Gd3Co6Ge2 (Im-3m)

The starting structure is that of Dy3Ni6Si2 (Im-3m), with Dy replaced by Gd, Si replaced by Ge, and Ni replaced by Co.

Method
VASP relaxed the atoms and the lattice in PBE+U, with PBE PAW potentials (Co, Ge_d, Gd), a 520 eV cutoff, Gaussian smearing of 0.1 eV, U = 6 eV on Gd f and 4×4×4 k-points along the computed cell's own vectors. The spins are collinear and spin–orbit coupling is left out, so no moment has an orbital part. An atom's moment is the part within a sphere round it, so the atoms' moments needn't add up to the cell's. In a test, such moments on V to Ni lay typically 0.2 to 0.4 μB from measured ordered moments. In a test, a search of spin orders like the one below ended with antiparallel spins for three in four known antiferromagnets, and with parallel ones for seven in eight ferromagnets.

Computing times, on virtual CPUs of a shared Intel Xeon server
Method | k-points | Work | Runs | Total CPU time
PBE+U (VASP) | 4×4×4 | 1 cell of 22 atoms, relaxed | 3 | 21 h
A total includes any relaxation, mostly from another method's geometry, and further runs for band edges, spin states, other properties or references, whose cells and meshes can differ.

The PBE+U formation energy is against the pure elements, each relaxed by the same method, and has no fitted corrections. In a test on known compounds, such values lay typically 0.05 eV per atom from measured enthalpies, and over 0.18 in one case of ten. It doesn't show whether the crystal is stable against other compounds.

Structure
The crystal is cubic, Im-3m (No. 229), with a = 8.875 Å. These and the sites are of the conventional cell, and the computed one has 22 atoms.

Element | Site | Position | Spin moment in PBE+U (μB)
Co | 24h | 0, 0.3407, 0.3407 | −0.83
Ge | 8c | 1/4, 1/4, 1/4 | 0.01
Gd | 12e | 0, 0, 0.2867 | 7.01

Results
Property | Method and value
Net spin moment of the 22-atom cell | PBE+U gives 35.17 μB
Formation energy | PBE+U gives −0.324 eV/atom
Volume | PBE+U gives 15.89 Å³ per atom

In PBE+U the state given has antiparallel spins that don't cancel, and no gap or one of under 0.1 eV. Its spins started with sizes of 2.5 μB on Co and 7 μB on Gd. The crystal was first relaxed from a start with the spin of Gd opposed to those of the 3d metals, and one other pattern of signs was then tried at that geometry. The first state is the one given. The other had parallel spins, with a net moment of 50.13 μB for this cell, and lay 23 meV per atom of Co or Gd above it. An order that wasn't tried may lie lower. The relaxation kept the symmetry of the atoms and their starting spins. Any distortions of under 0.02 Å were then averaged out.